SrCa2Ir (Cmcm)

The starting structure is a calculated one from the Alexandria database (agm003622686).

The geometry is from r2SCAN (our DFT code, 500 eV cutoff) under symmetry constraints. Single-point runs followed with the hybrid HSE06 (our DFT code). Values from PBEsol (our DFT code) and the machine-learned potential PET-MAD-S 1.6 follow a separate relaxation.

Computing times, on virtual CPUs of a shared AMD EPYC server
Method | k-points | One run
r2SCAN (our DFT code) | 10×10×4 | 2.4 min on 1 CPU
r2SCAN (VASP) | 10×10×4 | not given
PBEsol (our DFT code) | 10×10×4 | 72 s on 1 CPU
mBEEF (VASP) | 10×10×4 | not given
r2SCAN+SOC (our DFT code) | 10×10×4 | 2.6 min on 4 CPUs
HSE06 (our DFT code) | 10×10×4 | 83 s on 16 CPUs
PET-MAD-S 1.6 | n/a | under 1 s on 1 CPU
One run is the wall time to compute the 8-atom cell from scratch, at fixed geometry with those k-points, plus any analysis of its bands, orbitals and charges, which differs between methods.

HSE06 tends to make a metal's bands too wide and its moments too large, so a GGA is often nearer to measurement. The density of states is a broadened average over interpolated bands, and can be 20% or more from the value at the Fermi level itself.

The crystal is orthorhombic (Cmcm). Its primitive cell in POSCAR format:
SrCa2Ir
1.0
2.1311 -6.2714 0
2.1311 6.2714 0
0 0 9.3245
Ca Sr Ir
4 2 2
Direct
0.6584 0.3416 0.0686
0.3416 0.6584 0.9314
0.3416 0.6584 0.5686
0.6584 0.3416 0.4314
0.9262 0.0738 0.25
0.0738 0.9262 0.75
0.2482 0.7518 0.25
0.7518 0.2482 0.75

Property | r2SCAN | HSE06 | PBEsol | PET-MAD-S 1.6
Formation energy (eV/atom) | −0.270 | n/a | −0.222 | −0.271
Volume per atom (Å³) | 31.16 | n/a | 29.74 | 31.01
Bulk modulus (GPa) | n/a | n/a | 29 | 27
Density of states at E_F (states/eV per atom) | 0.54 | 0.47 | 0.55 | n/a
Shear modulus (GPa) | n/a | n/a | 17 | 16
Debye temperature from elasticity (K) | n/a | n/a | 194 | 189
Highest phonon at Γ (cm⁻¹) | n/a | n/a | 215 | 216

It has no band gap in r2SCAN. It has none in HSE06 either.

At 0 K, PBEsol finds no imaginary vibration at the zone centre.